Relaxed structures from a DFT study of interstitial Cr in GeSe (Pnma)

They can include metastable forms and reference structures, such as a clean host or a free molecule. Learned potentials proposed many of the starting structures, and made any amorphous part.

A periodic cell (CrGe48Se48, charge +2, atomic moments summing to 3.3 μB), relaxed in r2SCAN+rVV10:
97
Lattice="-10.9665 0 9.0978 10.9665 0 9.0978 0 11.3908 9.0978" pbc="T T T"
Se -1.612 0.943 2.288
Ge -1.364 2.868 3.969
Se 3.807 0.941 4.553
Ge 1.298 0.94 4.981
Ge 1.336 4.845 5.054
Ge -4.116 0.945 6.206
Se -1.544 0.945 6.71
Se 1.642 2.846 6.707
Se -1.537 4.837 6.786
Se 1.65 6.651 6.826
Ge 4.236 2.832 7.461
Ge -0.541 3.03 8.18
Ge -1.35 6.675 8.582
Se -7.142 0.946 9.018
Se 3.884 0.943 9.128
Se -3.833 2.775 9.111
Se 7.085 2.853 9.136
Se 3.867 4.726 9.094
Se -3.849 6.595 9.119
Cr -2.014 0.95 9.182
Ge 1.363 8.528 9.617
Ge -9.701 0.945 9.723
Ge 1.396 4.699 9.702
Ge 1.399 0.942 9.77
Ge -4.917 0.947 10.524
Ge 6.839 0.947 10.838
Ge -4.098 4.662 10.817
Ge 6.847 4.785 10.828
Ge -4.124 8.492 10.825
Se 1.629 6.624 11.328
Se 1.662 2.844 11.415
Se -9.368 2.861 11.371
Se -1.607 4.695 11.379
Se -1.617 8.514 11.37
Se 1.599 10.418 11.364
Se -1.601 0.95 11.586
Ge -6.802 6.647 11.943
Ge 4.164 6.629 11.933
Ge 4.196 2.845 11.967
Ge -6.876 2.851 11.957
Ge 4.091 10.425 11.954
Ge -1.334 6.613 13.066
Ge -1.363 10.411 13.067
Ge -1.353 2.895 13.158
Se 7.105 2.866 13.63
Se -7.115 4.746 13.643
Se 3.882 4.747 13.647
Se 3.85 8.527 13.635
Se -3.862 10.416 13.632
Se 3.905 0.945 13.665
Se -3.862 2.858 13.69
Se -3.839 6.64 13.703
Se 7.124 6.643 13.696
Se -7.087 8.53 13.655
Ge 1.389 0.947 14.227
Ge 1.365 4.723 14.232
Ge 1.332 8.435 14.154
Ge -4.097 0.951 15.376
Ge -4.121 4.742 15.399
Ge 6.864 4.712 15.385
Ge 6.84 8.544 15.386
Ge -4.099 8.571 15.391
Se 1.644 10.431 15.807
Se 1.655 2.837 15.934
Se 1.652 6.631 15.925
Se -1.535 8.441 15.888
Se -1.615 0.945 15.955
Se -1.617 4.727 15.983
Se 9.344 8.552 15.976
Ge -6.805 10.384 16.449
Ge 4.164 2.902 16.45
Ge -6.81 6.634 16.478
Ge 4.161 6.641 16.483
Ge 4.245 10.442 16.565
Ge -0.544 10.258 17.274
Ge -1.376 2.831 17.669
Ge -1.355 6.606 17.688
Ge 9.585 10.448 17.666
Se 3.873 4.746 18.193
Se -3.85 6.688 18.222
Se -7.089 8.531 18.188
Se 3.868 8.546 18.197
Se 7.081 10.43 18.234
Se -3.833 10.512 18.211
Ge 1.358 4.75 18.725
Ge 1.396 8.574 18.803
Ge -4.095 8.623 19.919
Se 1.63 6.655 20.434
Se -1.613 4.767 20.468
Se -1.605 8.589 20.478
Se 1.661 10.435 20.515
Ge 4.194 10.433 21.07
Ge -1.338 6.672 22.164
Ge -1.359 10.396 22.255
Se -3.869 10.436 22.783
Ge 1.362 8.56 23.33
Se 1.654 10.449 25.032

A periodic cell (CrGe48Se48, atomic moments summing to 3.3 μB), relaxed in r2SCAN+rVV10:
97
Lattice="-10.9665 0 9.0978 10.9665 0 9.0978 0 11.3908 9.0978" pbc="T T T"
Se -1.602 0.957 2.339
Ge -1.337 2.907 3.997
Se 3.867 0.944 4.57
Ge 1.351 0.95 5.124
Ge 1.358 4.742 5.123
Ge -4.08 1.025 6.277
Se -1.56 1.05 6.737
Se 1.647 2.853 6.821
Se -1.606 4.813 6.844
Se 1.661 6.642 6.83
Ge 4.161 2.843 7.413
Ge -1.337 2.879 8.522
Ge -1.335 6.684 8.572
Se -7.122 0.903 9.048
Se -3.871 2.959 9.047
Se 3.849 0.962 9.117
Se 3.867 4.745 9.104
Se 7.097 2.829 9.171
Se -3.837 6.675 9.17
Ge -9.647 0.903 9.748
Ge 1.339 1.041 9.667
Ge 1.362 4.777 9.691
Ge 1.328 8.533 9.732
Ge -4.82 1.071 10.439
Ge -4.093 4.767 10.842
Ge 6.862 0.945 10.872
Ge 6.858 4.721 10.872
Ge -4.099 8.549 10.874
Se -1.62 0.874 11.347
Se -9.334 2.833 11.366
Se 1.646 2.891 11.409
Se -1.6 4.71 11.411
Se 1.712 6.67 11.365
Se -1.603 8.537 11.445
Se 1.585 10.401 11.453
Ge -6.84 2.827 11.95
Ge -6.808 6.629 11.905
Ge 4.268 6.603 12.003
Ge 4.069 10.389 12.043
Ge 4.146 2.891 12.078
Ge -1.359 2.75 13.078
Ge -1.344 6.607 13.129
Ge -1.367 10.445 13.148
Se 7.127 2.915 13.634
Se -7.091 4.742 13.629
Se 7.128 6.721 13.601
Se -7.091 8.516 13.628
Se 3.857 0.918 13.677
Se -3.851 2.818 13.654
Se -3.848 6.626 13.674
Se 3.866 8.496 13.717
Se -3.868 10.46 13.698
Se 3.862 4.604 13.949
Ge 1.342 8.497 14.249
Ge 1.347 0.928 14.273
Ge 1.355 4.692 14.309
Ge 6.85 4.819 15.32
Ge -4.138 0.951 15.364
Ge -4.136 4.717 15.361
Ge -4.114 8.535 15.389
Ge 6.826 8.556 15.36
Se -1.621 8.549 15.945
Se 1.634 10.441 15.916
Se -1.629 0.963 15.977
Se 1.561 2.773 16.024
Se -1.653 4.765 16.019
Se 1.591 6.63 15.985
Se 9.345 8.555 15.969
Ge 4.103 2.931 16.335
Ge -6.767 10.454 16.395
Ge -6.784 6.575 16.458
Ge 4.11 6.658 16.489
Ge 4.137 10.45 16.517
Ge -1.412 10.555 17.562
Ge -1.368 2.849 17.688
Ge -1.431 6.72 17.732
Ge 9.602 10.453 17.659
Se -3.931 10.572 17.915
Se -7.081 8.569 18.113
Se 3.872 4.728 18.154
Se 3.851 8.552 18.207
Se -3.962 6.63 18.278
Se 7.115 10.443 18.266
Ge 1.373 4.722 18.731
Ge 1.328 8.497 18.723
Ge -5.034 8.313 19.869
Cr -3.44 10.298 20.348
Se 1.655 6.623 20.439
Se -1.504 8.583 20.424
Se 1.669 10.453 20.403
Se -1.593 4.794 20.469
Ge 4.201 10.44 21.09
Ge -0.602 10.443 21.894
Ge -1.322 6.727 22.15
Se -3.757 10.438 22.859
Ge 1.384 8.527 23.335
Se 1.67 10.412 25.033

A periodic cell (CrGe48Se48, charge +1, atomic moments summing to 4 μB), relaxed in r2SCAN+rVV10:
97
Lattice="-10.9665 0 9.0978 10.9665 0 9.0978 0 11.3908 9.0978" pbc="T T T"
Se -1.634 0.939 2.307
Ge -1.388 2.87 3.986
Se 3.809 0.944 4.538
Ge 1.295 0.948 4.966
Ge 1.323 4.843 5.048
Ge -4.059 0.937 6.21
Se -1.508 0.937 6.578
Se 1.621 2.841 6.71
Se -1.578 4.817 6.797
Se 1.621 6.657 6.817
Ge 4.186 2.847 7.426
Ge -0.572 3.041 8.246
Ge -1.382 6.663 8.578
Cr -2.017 0.949 9.011
Se -7.138 0.95 9.092
Se 3.88 0.944 9.104
Se -3.887 2.793 9.091
Se 3.844 4.734 9.078
Se -3.882 6.594 9.114
Se 7.08 2.844 9.153
Ge 1.342 8.535 9.635
Ge 1.404 0.944 9.715
Ge -9.661 0.952 9.676
Ge 1.356 4.727 9.68
Ge -4.635 0.941 10.663
Ge -4.136 4.663 10.806
Ge 6.828 4.78 10.831
Ge -4.139 8.485 10.832
Ge 6.829 0.936 10.857
Se 1.615 2.843 11.381
Se -9.363 2.863 11.357
Se -1.646 4.689 11.378
Se 1.606 6.636 11.356
Se -1.638 8.491 11.375
Se 1.602 10.429 11.351
Se -1.855 0.937 11.532
Ge -6.866 2.856 11.945
Ge 4.131 6.635 11.933
Ge -6.829 6.657 11.948
Ge 4.1 10.429 11.941
Ge 4.141 2.846 11.955
Ge -1.389 2.851 13.125
Ge -1.358 6.593 13.075
Ge -1.385 10.394 13.078
Se 3.857 0.947 13.648
Se 7.078 2.87 13.619
Se 3.85 4.745 13.641
Se -7.134 4.75 13.642
Se 3.832 8.532 13.635
Se -3.884 10.397 13.622
Se -3.886 2.858 13.732
Se -3.862 6.622 13.704
Se 7.099 6.646 13.696
Se -7.113 8.547 13.653
Ge 1.321 8.448 14.138
Ge 1.348 0.952 14.237
Ge 1.341 4.716 14.226
Ge -4.121 0.941 15.412
Ge -4.136 4.746 15.426
Ge 6.839 4.71 15.38
Ge 6.822 8.522 15.415
Ge -4.118 8.557 15.386
Se 1.624 10.442 15.803
Se 1.642 2.841 15.932
Se 1.625 6.633 15.906
Se -1.572 8.456 15.895
Se -1.637 0.936 15.982
Se -1.635 4.719 15.992
Se 9.322 8.553 15.988
Ge 4.161 2.868 16.502
Ge -6.837 6.647 16.47
Ge 4.128 6.641 16.474
Ge -6.802 10.428 16.5
Ge 4.191 10.434 16.528
Ge -0.567 10.244 17.335
Ge -1.382 2.826 17.689
Ge -1.376 6.614 17.681
Ge 9.58 10.437 17.693
Se 3.843 4.761 18.195
Se -3.875 6.681 18.217
Se -7.118 8.53 18.191
Se 3.839 8.549 18.179
Se 7.074 10.422 18.248
Se -3.883 10.485 18.193
Ge 1.334 4.756 18.741
Ge 1.353 8.557 18.794
Ge -4.134 8.611 19.907
Se -1.639 4.776 20.474
Se 1.61 6.646 20.468
Se -1.643 8.581 20.476
Se 1.614 10.446 20.49
Ge 4.143 10.44 21.056
Ge -1.363 6.674 22.175
Ge -1.394 10.416 22.229
Se -3.891 10.418 22.827
Ge 1.346 8.573 23.329
Se 1.645 10.452 25.033

A periodic cell (CrGe48Se48, charge +3, atomic moments summing to 2.6 μB), relaxed in r2SCAN+rVV10:
97
Lattice="-10.9665 0 9.0978 10.9665 0 9.0978 0 11.3908 9.0978" pbc="T T T"
Se -1.649 0.929 2.265
Ge -1.386 2.851 3.948
Se 3.762 0.963 4.59
Ge 1.246 0.985 5.034
Ge 1.302 4.833 5.1
Ge -4.174 0.943 6.165
Se -1.595 0.919 6.666
Se -1.551 4.835 6.747
Se 1.639 2.852 6.762
Se 1.651 6.649 6.854
Ge 4.634 2.853 7.683
Ge -0.559 2.965 8.014
Ge -1.348 6.652 8.576
Se -7.155 0.949 9
Cr -1.953 0.925 9.133
Se -3.774 2.682 9.114
Se -3.842 6.554 9.115
Se 3.911 0.921 9.203
Se 7.027 2.839 9.169
Se 3.9 4.782 9.159
Ge 1.373 8.54 9.608
Ge -9.706 0.949 9.721
Ge 1.402 4.699 9.679
Ge 1.414 0.964 9.775
Ge -4.976 0.929 10.526
Ge -4.045 4.62 10.813
Ge -4.132 8.446 10.827
Ge 6.799 0.875 10.862
Ge 6.807 4.825 10.851
Se 1.628 6.629 11.313
Se -9.384 2.868 11.365
Se 1.653 2.856 11.42
Se -1.578 4.684 11.381
Se -1.628 8.492 11.356
Se 1.583 10.426 11.363
Se -1.586 0.928 11.549
Ge 4.15 6.652 11.934
Ge -6.905 2.848 11.979
Ge 4.183 2.854 11.96
Ge -6.831 6.634 11.951
Ge 4.057 10.452 11.993
Ge -1.363 10.397 13.045
Ge -1.341 2.866 13.143
Ge -1.32 6.604 13.063
Se 7.082 2.86 13.591
Se 3.868 4.76 13.64
Se -3.864 10.387 13.622
Se 3.896 0.945 13.656
Se -3.863 2.836 13.661
Se -7.153 4.739 13.656
Se -3.837 6.638 13.7
Se 7.12 6.636 13.688
Se -7.099 8.514 13.661
Se 3.822 8.541 13.657
Ge 1.382 0.943 14.212
Ge 1.357 4.732 14.223
Ge 1.313 8.433 14.167
Ge -4.102 0.93 15.347
Ge -4.126 4.724 15.358
Ge 6.84 4.691 15.36
Ge 6.834 8.525 15.388
Ge -4.102 8.566 15.397
Se 1.619 10.436 15.842
Se -1.633 0.919 15.946
Se 1.634 2.837 15.919
Se 1.65 6.625 15.93
Se -1.515 8.416 15.906
Se -1.637 4.71 15.971
Se 9.336 8.528 15.97
Ge 4.135 2.902 16.423
Ge -6.831 10.389 16.421
Ge -6.804 6.644 16.489
Ge 4.152 6.629 16.473
Ge 4.254 10.456 16.611
Ge -0.471 10.161 17.301
Ge -1.404 2.807 17.63
Ge -1.355 6.565 17.7
Ge 9.569 10.421 17.668
Se 3.881 4.731 18.184
Se -3.85 6.696 18.215
Se 3.844 8.526 18.203
Se -7.079 8.558 18.182
Se 7.062 10.387 18.231
Se -3.783 10.571 18.205
Ge 1.366 4.74 18.695
Ge 1.406 8.597 18.822
Ge -4.075 8.637 19.903
Se -1.65 4.748 20.445
Se 1.598 6.658 20.404
Se -1.605 8.573 20.468
Se 1.658 10.438 20.523
Ge 4.197 10.422 21.074
Ge -1.341 6.644 22.149
Ge -1.365 10.378 22.238
Se -3.88 10.414 22.774
Ge 1.353 8.541 23.341
Se 1.637 10.448 25.023

A periodic cell (CrGe48Se48, charge +2, atomic moments summing to 3.3 μB), relaxed in r2SCAN+rVV10:
97
Lattice="-10.9665 0 9.0978 10.9665 0 9.0978 0 11.3908 9.0978" pbc="T T T"
Se -1.62 0.988 2.28
Ge -1.387 2.914 3.985
Se 3.855 0.932 4.505
Ge 1.328 0.94 5.105
Ge 1.379 4.74 5.108
Ge -4.138 0.957 6.251
Se 1.628 2.839 6.81
Se 1.67 6.652 6.811
Se -1.627 0.955 6.87
Se -1.6 4.713 6.904
Ge 4.135 2.736 7.298
Ge -1.359 2.82 8.606
Ge -1.384 6.638 8.591
Se 3.847 4.748 8.959
Se 3.844 0.935 9.089
Se -7.125 0.971 9.084
Se 7.003 2.727 9.075
Se -3.871 6.631 9.14
Se -3.865 2.851 9.154
Ge 1.337 0.939 9.63
Ge -9.634 0.963 9.638
Ge 1.274 4.757 9.691
Ge 1.259 8.561 9.706
Ge 5.944 4.451 10.504
Ge 6.846 0.881 10.868
Ge -4.124 0.967 10.852
Ge -4.106 4.743 10.861
Ge -4.105 8.514 10.857
Se 1.636 2.865 11.337
Se -1.628 0.89 11.393
Se -9.365 2.843 11.367
Se -1.597 4.722 11.416
Cr 7.374 6.572 11.388
Se 1.6 6.652 11.36
Se -1.594 8.541 11.409
Se 1.614 10.443 11.357
Ge -6.852 2.852 11.896
Ge -6.824 6.649 11.923
Ge 4.097 10.421 11.945
Ge 4.078 2.903 11.975
Ge 4.069 6.669 11.992
Ge -1.374 2.79 13.111
Ge -1.353 6.632 13.119
Ge -1.35 10.48 13.093
Se 3.867 0.979 13.579
Se -3.877 2.81 13.643
Se -7.094 4.74 13.622
Se -3.863 6.636 13.649
Se -7.093 8.565 13.612
Se -3.86 10.466 13.631
Se 7.093 2.879 13.665
Se 3.85 4.768 13.661
Se 3.857 8.545 13.664
Se 7.294 6.629 13.855
Ge 1.322 0.976 14.188
Ge 1.3 4.755 14.229
Ge 1.32 8.541 14.224
Ge -4.119 4.721 15.339
Ge -4.102 8.566 15.329
Ge -4.147 0.929 15.367
Ge 6.868 4.679 15.444
Ge 6.867 8.596 15.441
Se 1.603 2.854 15.91
Se -1.62 4.726 15.906
Se 1.592 6.646 15.925
Se -1.601 8.569 15.871
Se 1.609 10.439 15.914
Se -1.636 0.952 15.984
Se 9.368 8.561 15.995
Ge -6.783 6.665 16.318
Ge -6.823 10.565 16.395
Ge 4.114 2.881 16.495
Ge 4.104 6.644 16.503
Ge 4.118 10.414 16.497
Ge -1.38 6.669 17.571
Ge -1.355 10.407 17.633
Ge -1.382 2.889 17.667
Ge 9.605 10.455 17.697
Se -3.946 6.66 18.022
Se -7.124 8.566 18.051
Se -3.921 10.546 18.125
Se 3.834 4.756 18.205
Se 3.836 8.534 18.203
Se 7.1 10.407 18.251
Ge 1.322 4.74 18.766
Ge 1.321 8.545 18.764
Ge -4.901 8.71 19.473
Se -1.687 4.824 20.5
Se 1.622 6.647 20.467
Se -1.721 8.441 20.503
Se 1.595 10.448 20.458
Ge 4.109 10.444 20.968
Ge -0.991 6.639 22.129
Ge -1.404 10.344 22.184
Se -3.885 10.405 22.773
Ge 1.376 8.558 23.292
Se 1.634 10.466 24.981

A periodic cell (CrGe24Se24, charge +2, atomic moments summing to 3.3 μB), relaxed in r2SCAN+rVV10:
49
Lattice="0 -3.7969 -9.0978 0 -11.3908 0 -10.9665 0 -4.5489" pbc="T T T"
Ge -9.738 -10.386 -13.043
Se -9.146 -12.288 -11.454
Se -9.221 -4.703 -11.454
Se -9.294 -8.462 -11.44
Ge -6.722 -4.647 -10.89
Ge -6.753 -12.266 -10.706
Ge -6.933 -8.438 -10.746
Se -7.073 -6.532 -9.158
Se -7.142 -10.346 -9.13
Se -7.067 -2.781 -9.141
Se -3.831 -8.599 -8.999
Se -3.723 -4.797 -9.035
Se -3.572 -12.381 -8.923
Ge -9.591 -6.584 -8.652
Ge -9.677 -10.394 -8.581
Ge -9.603 -2.777 -8.636
Ge -4 -10.479 -7.275
Ge -4.114 -6.685 -7.343
Ge -4.098 -2.981 -7.33
Se -9.345 -4.681 -6.953
Se -9.271 -12.296 -6.935
Se -9.28 -8.46 -6.939
Se -1.528 -10.439 -6.704
Se -1.665 -6.685 -6.695
Se -1.602 -2.926 -6.69
Ge -6.869 -4.568 -6.438
Ge -6.788 -12.246 -6.323
Ge -6.792 -8.521 -6.344
Ge -1.263 -12.381 -5.047
Ge -1.391 -8.527 -4.955
Ge -1.369 -4.827 -4.985
Se -7.227 -6.52 -4.757
Se -7.163 -2.765 -4.662
Se -7.143 -10.373 -4.635
Se -3.887 -8.678 -4.558
Se -3.976 -4.586 -4.604
Se -3.761 -12.363 -4.528
Ge -9.618 -2.763 -4.07
Ge -9.588 -10.41 -4.024
Ge -5.302 -6.045 -3.168
Ge -3.978 -10.598 -2.805
Ge -4.171 -2.779 -2.814
Se -1.95 -6.776 -2.259
Se -1.507 -10.525 -2.234
Cr -4.149 -8.026 -2.171
Se -1.698 -2.913 -2.233
Ge -1.094 -8.535 -0.65
Ge -1.435 -4.847 -0.596
Ge -1.246 -1.031 -0.533

A periodic cell (CrGe48Se48, charge +2, atomic moments summing to 3.3 μB), relaxed in r2SCAN+rVV10:
97
Lattice="-10.9665 0 9.0978 10.9665 0 9.0978 0 11.3908 9.0978" pbc="T T T"
Se -1.628 0.906 2.281
Ge -1.436 2.788 4.044
Se 3.829 0.972 4.522
Ge 1.317 0.963 5.062
Ge 1.332 4.759 5.065
Ge -4.037 0.758 6.265
Se -1.551 0.855 6.835
Se 1.583 2.859 6.77
Se -1.911 4.59 6.82
Se 1.566 6.639 6.791
Cr -4.143 3.369 6.912
Ge 4.098 2.872 7.349
Ge -1.15 2.817 8.461
Ge -1.468 6.52 8.494
Se 3.845 0.959 9.045
Se -7.09 0.962 9.07
Se 3.837 4.762 9.053
Se -3.926 6.605 9.127
Se 7.082 2.824 9.154
Se -3.703 2.843 9.294
Ge -9.642 0.987 9.625
Ge 1.347 4.739 9.602
Ge 1.318 8.581 9.568
Ge 1.35 0.952 9.651
Ge 6.837 0.896 10.832
Ge -4.142 8.519 10.819
Ge -4.145 0.837 10.88
Ge 6.817 4.711 10.863
Ge -4.108 4.792 10.92
Se 1.649 2.86 11.34
Se 1.571 6.672 11.275
Se 1.61 10.464 11.295
Se -1.635 0.92 11.425
Se -9.372 2.862 11.356
Se -1.612 4.752 11.437
Se -1.631 8.496 11.368
Ge 4.06 6.797 11.748
Ge 4.166 2.772 11.843
Ge -6.864 2.871 11.926
Ge -6.869 6.663 11.936
Ge 4.105 10.484 11.912
Ge -1.377 2.824 13.122
Ge -1.359 6.648 13.122
Ge -1.33 10.391 13.055
Ge 9.527 6.575 13.182
Se 3.762 4.831 13.444
Se 3.862 0.953 13.613
Se 7.026 2.685 13.614
Se -7.134 4.761 13.628
Se 6.926 6.863 13.572
Se -7.135 8.549 13.645
Se 3.79 8.57 13.579
Se -3.864 2.85 13.685
Se -3.857 6.61 13.699
Se -3.848 10.324 13.671
Ge 1.363 0.959 14.16
Ge 1.295 8.605 14.152
Ge 1.231 4.751 14.258
Ge 5.659 5.378 15.042
Ge -4.121 0.986 15.412
Ge -4.108 4.72 15.405
Ge -4.13 8.464 15.418
Ge 6.81 8.67 15.405
Se 1.743 2.859 15.88
Se 1.545 6.669 15.885
Se 9.298 8.491 15.93
Se 1.614 10.457 15.875
Se -1.619 0.944 15.983
Se -1.601 4.717 15.997
Se -1.629 8.495 16
Ge -6.889 6.654 16.426
Ge -6.856 10.452 16.411
Ge 4.121 10.489 16.409
Ge 4.168 2.862 16.593
Ge 3.927 6.682 16.561
Ge -1.386 2.812 17.712
Ge -1.392 6.614 17.722
Ge -1.334 10.387 17.689
Ge 9.593 10.388 17.65
Se -7.137 8.567 18.116
Se 3.816 4.787 18.205
Se -3.891 6.6 18.247
Se 3.854 8.574 18.152
Se -3.846 10.424 18.22
Se 7.09 10.406 18.206
Ge 1.264 4.763 18.78
Ge 1.302 8.556 18.768
Ge -4.174 8.516 19.917
Se 1.584 6.659 20.471
Se 1.619 10.445 20.453
Se -1.661 4.715 20.554
Se -1.667 8.501 20.567
Ge 4.13 10.428 21.029
Ge -1.357 10.424 22.239
Se -3.864 10.511 22.793
Ge 1.321 8.549 23.287
Se 1.607 10.464 24.973

A periodic cell (CrGe48Se48, charge +2, atomic moments summing to 3.3 μB), relaxed in r2SCAN+rVV10:
97
Lattice="-10.9665 0 9.0978 10.9665 0 9.0978 0 11.3908 9.0978" pbc="T T T"
Se -1.676 0.955 2.297
Ge -1.353 2.806 4.046
Se 3.868 0.968 4.529
Ge 1.376 4.739 5.035
Ge 1.362 0.93 5.072
Ge -4.138 0.936 6.284
Se 1.583 2.854 6.773
Se -1.638 4.739 6.821
Se 1.576 6.623 6.774
Se -1.625 0.931 6.855
Ge 3.965 2.841 7.473
Ge -1.377 2.844 8.516
Ge -1.377 6.638 8.513
Se -7.097 0.929 9.051
Se 3.832 0.94 9.08
Se -3.866 2.834 9.085
Se -3.864 6.642 9.087
Se 7.175 2.907 9.181
Se 3.591 4.737 9.268
Ge -9.591 0.942 9.624
Ge 1.31 0.923 9.672
Ge 1.313 8.545 9.674
Ge 0.775 4.734 9.965
Ge -4.161 4.737 10.739
Ge -4.15 0.94 10.792
Ge 6.786 0.907 10.837
Ge -4.153 8.541 10.793
Ge 6.951 4.739 11.007
Se -9.337 2.837 11.322
Se 1.634 10.453 11.339
Se -1.631 0.915 11.358
Se 1.537 2.774 11.442
Se -1.578 4.734 11.403
Se 1.54 6.696 11.444
Se -1.633 8.557 11.361
Ge -6.85 2.841 11.894
Ge 4.081 2.845 11.901
Ge -6.853 6.633 11.897
Ge 4.081 6.622 11.895
Ge 4.136 10.445 11.936
Ge -1.229 2.765 13.052
Ge -1.235 6.708 13.055
Ge -1.356 10.442 13.076
Se 3.857 0.931 13.617
Se -3.772 2.842 13.609
Se -7.103 4.736 13.588
Se 3.892 4.735 13.606
Se -3.774 6.635 13.615
Se -7.105 8.507 13.628
Se 3.863 8.539 13.613
Se 7.106 2.829 13.673
Se 7.109 6.651 13.672
Se -3.859 10.405 13.699
Ge 1.362 0.928 14.192
Ge 1.408 4.734 14.177
Ge 1.368 8.543 14.188
Ge -3.764 4.737 15.149
Ge -4.112 0.97 15.381
Ge 6.818 4.741 15.362
Ge -4.111 8.508 15.393
Ge 6.828 8.55 15.374
Se 1.654 2.834 15.877
Se -1.426 4.734 15.904
Se 1.654 6.635 15.874
Se 9.342 8.552 15.95
Se 1.619 10.444 15.892
Se -1.615 0.945 15.954
Se -1.614 8.533 15.96
Ge -6.847 10.43 16.445
Ge 4.113 10.431 16.438
Ge 4.152 2.828 16.452
Ge 4.152 6.641 16.45
Ge -7.011 6.638 16.573
Cr -5.253 4.75 17.134
Ge -1.256 2.824 17.625
Ge -1.251 6.649 17.625
Ge -1.344 10.435 17.668
Ge 9.62 10.439 17.665
Se 3.865 8.544 18.143
Se 3.887 4.735 18.152
Se -7.131 8.533 18.184
Se -3.86 10.424 18.209
Se 7.103 10.447 18.205
Se -3.784 6.581 18.289
Ge 1.392 4.736 18.72
Ge 1.371 8.53 18.716
Ge -4.177 8.579 19.942
Se 1.628 6.639 20.419
Se 1.633 10.408 20.434
Se -1.675 8.525 20.487
Se -1.549 4.737 20.567
Ge 4.137 10.418 21.038
Ge -1.351 6.672 22.239
Ge -1.351 10.426 22.17
Se -3.856 10.466 22.786
Ge 1.357 8.55 23.277
Se 1.625 10.425 24.996

A periodic cell (CrGe48Se48, atomic moments summing to 3.3 μB), relaxed in r2SCAN+rVV10:
97
Lattice="-10.9665 0 9.0978 10.9665 0 9.0978 0 11.3908 9.0978" pbc="T T T"
Se -1.62 0.949 2.327
Ge -1.357 2.877 4.012
Se 3.843 0.945 4.504
Ge 1.354 0.96 4.993
Ge 1.349 4.771 5.045
Ge -4.026 0.929 6.276
Se -1.461 0.952 6.743
Se 1.688 2.842 6.698
Se 1.6 6.636 6.787
Se -1.581 4.73 6.933
Ge 4.198 2.856 7.351
Ge -0.763 2.903 8.564
Ge -1.388 6.655 8.596
Se -7.238 0.95 8.967
Se 3.852 4.719 9.035
Cr -2.397 0.996 9.141
Se 3.861 0.977 9.064
Se 7.096 2.846 9.146
Se -4.116 2.857 9.097
Se -3.895 6.625 9.141
Ge 1.323 4.715 9.615
Ge 1.316 8.515 9.639
Ge -9.768 0.95 9.715
Ge 1.37 0.979 9.693
Ge -5.085 0.946 10.498
Ge 6.828 4.755 10.842
Ge -4.145 8.526 10.841
Ge 6.838 0.953 10.852
Ge -4.174 4.705 10.85
Se -9.395 2.869 11.348
Se -1.654 4.684 11.336
Se 1.65 2.867 11.371
Se 1.601 6.666 11.375
Se -1.634 8.53 11.376
Se 1.571 10.431 11.353
Se -1.528 0.952 11.49
Ge -6.895 2.876 11.924
Ge 4.165 2.876 11.93
Ge -6.828 6.669 11.898
Ge 4.108 6.658 11.902
Ge 4.072 10.421 11.921
Ge -1.357 6.605 13.045
Ge -1.363 2.853 13.108
Ge -1.362 10.405 13.108
Se 3.877 0.96 13.626
Se -7.099 4.774 13.61
Se 3.859 4.771 13.626
Se -7.098 8.544 13.624
Se 3.857 8.545 13.633
Se -3.881 2.84 13.656
Se 7.115 2.856 13.696
Se -3.858 6.64 13.684
Se 7.117 6.627 13.706
Se -3.863 10.418 13.666
Ge 1.337 8.512 14.143
Ge 1.365 0.954 14.164
Ge 1.339 4.746 14.173
Ge -4.131 0.946 15.36
Ge -4.149 4.73 15.366
Ge 6.823 8.548 15.37
Ge -4.116 8.555 15.406
Ge 6.881 4.713 15.453
Se 1.659 10.457 15.822
Se -1.634 0.946 15.946
Se 1.597 2.852 15.882
Se 1.6 6.655 15.882
Se -1.642 4.742 15.97
Se -1.595 8.509 15.954
Se 9.328 8.542 15.969
Ge 4.116 2.932 16.415
Ge -6.862 6.622 16.442
Ge 4.106 6.677 16.439
Ge -6.855 10.362 16.416
Ge 4.177 10.464 16.481
Ge -0.793 10.395 17.472
Ge -1.378 2.843 17.653
Ge -1.398 6.63 17.688
Ge 9.577 10.441 17.654
Se 3.803 4.781 18.153
Se -3.899 6.663 18.239
Se -7.146 8.517 18.159
Se 3.864 8.569 18.154
Se -4.049 10.443 18.189
Se 7.082 10.445 18.245
Ge 1.299 4.773 18.719
Ge 1.367 8.575 18.742
Ge -4.154 8.586 19.947
Se 1.612 6.656 20.433
Se -1.626 4.761 20.485
Se -1.644 8.587 20.458
Se 1.651 10.444 20.471
Ge 4.16 10.447 21.02
Ge -1.356 6.676 22.173
Ge -1.37 10.432 22.213
Se -3.884 10.44 22.754
Ge 1.342 8.543 23.274
Se 1.6 10.441 24.977

A periodic cell (CrGe24Se24, atomic moments summing to 3.3 μB), relaxed in r2SCAN+rVV10:
49
Lattice="0 -3.7969 -9.0978 0 -11.3908 0 -10.9665 0 -4.5489" pbc="T T T"
Se -9.24 -12.306 -11.493
Se -9.261 -4.702 -11.494
Se -9.4 -8.516 -11.413
Ge -6.733 -12.24 -10.819
Ge -6.779 -4.689 -10.838
Ge -7.063 -8.506 -10.634
Ge -1.365 -8.559 -9.636
Ge -1.361 -4.736 -9.6
Se -7.118 -2.792 -9.156
Se -3.771 -12.357 -9.092
Se -7.189 -10.397 -9.075
Se -3.807 -8.591 -9.063
Se -7.213 -6.579 -9.124
Se -3.813 -4.75 -8.978
Ge -9.593 -2.784 -8.594
Ge -9.713 -6.633 -8.524
Ge -9.709 -10.421 -8.422
Ge -4.118 -10.511 -7.417
Ge -4.054 -6.633 -7.261
Ge -4.032 -2.904 -7.178
Se -9.327 -4.69 -6.911
Se -9.187 -12.335 -6.844
Se -9.223 -8.48 -6.821
Se -1.552 -6.726 -6.807
Se -1.513 -2.79 -6.836
Se -1.678 -10.457 -6.709
Ge -6.843 -4.651 -6.392
Ge -6.624 -12.263 -6.232
Ge -6.66 -8.485 -6.246
Ge -1.26 -4.752 -5.161
Ge -1.281 -12.352 -5.077
Se -3.762 -4.729 -5.148
Ge -1.385 -8.546 -5.031
Se -7.053 -10.373 -4.562
Se -7.134 -6.516 -4.629
Se -7.094 -2.865 -4.571
Se -3.779 -12.376 -4.48
Se -3.846 -8.493 -4.431
Ge -9.566 -10.401 -4.107
Ge -9.648 -6.633 -4.024
Ge -9.624 -2.82 -4.036
Cr -5.489 -4.751 -3.492
Ge -4.084 -10.439 -2.838
Ge -4.158 -2.707 -2.644
Ge -4.206 -6.758 -2.485
Se -1.713 -6.575 -2.301
Se -1.615 -10.433 -2.177
Se -1.718 -2.863 -2.204
Ge -1.333 -8.446 -0.559
